Crystal record: Co2ZrSi6 (Immm)

Co2ZrSi6 was derived from Co2NiSi6 (Immm; itself made from CoSi2 by substitution) by replacing Ni by Zr.

Method
Structure relaxed by PBEsol in the program VASP. Relaxed separately: the machine-learned potential SevenNet-l3i5.

Computing times, on virtual CPUs of a shared server
Method | k-points | One run
PBEsol (VASP) | 8×8×8 | 2.2 min on 2 CPUs
SevenNet-l3i5 | n/a | under 1 s on 1 CPU
One run is the wall time to compute the 9-atom cell from scratch, at fixed geometry with those k-points, plus any analysis of its bands, orbitals and charges, which differs between methods.

The cell's proportions changed by 42% as it relaxed. The density of states is a broadened average over interpolated bands, and can be 20% or more from the value at the Fermi level itself. The properties listed below are for a state with no moment on Co.

Properties
Property | Method and value
Formation energy (eV/atom) | PBEsol gives −0.517, SevenNet-l3i5 gives −0.467
Volume per atom (Å³) | PBEsol gives 14.04, SevenNet-l3i5 gives 14.46
Bulk modulus (GPa) | SevenNet-l3i5 gives 150
Density of states at E_F (states/eV per atom) | PBEsol gives 0.23

It has no band gap in PBEsol, and the states at the Fermi level are mainly Co d and Zr d.

Stability
At 0 K, SevenNet-l3i5 finds no imaginary vibration in a supercell of 72 atoms.

Structure
Orthorhombic, Immm (No. 71), with a = 3.754 Å, b = 6.718 Å, c = 10.022 Å
Si 8l (0, 0.301, 0.1775), 4h (0, 0.193, 1/2)
Co 4i (0, 0, 0.3015)
Zr 2a (0, 0, 0)